Relaxed structures: AgLiCuS2

Hydrostatic pressure was applied to AgLiCuS2. The atoms and the lattice relaxed at each pressure.

AgLiCuS2 (I-4m2), at 2 GPa, relaxed in PBEsol (VASP):
{"group": "I-4m2", "cell": {"a": 3.601, "c": 11.675}, "sites": [["Ag", "2a", 0, 0, 0], ["Cu", "2d", 0, 0.5, 0.75], ["Li", "2c", 0, 0.5, 0.25], ["S", "4e", 0, 0, 0.3711]]}

AgLiCuS2 (I-4m2), at 4 GPa, relaxed in PBEsol (VASP):
{"group": "I-4m2", "cell": {"a": 3.567, "c": 11.601}, "sites": [["Ag", "2a", 0, 0, 0], ["Cu", "2d", 0, 0.5, 0.75], ["Li", "2c", 0, 0.5, 0.25], ["S", "4e", 0, 0, 0.3721]]}

AgLiCuS2 (I-4m2), at 8 GPa, relaxed in PBEsol (VASP):
{"group": "I-4m2", "cell": {"a": 3.511, "c": 11.484}, "sites": [["Ag", "2a", 0, 0, 0], ["Cu", "2d", 0, 0.5, 0.75], ["Li", "2c", 0, 0.5, 0.25], ["S", "4e", 0, 0, 0.3736]]}
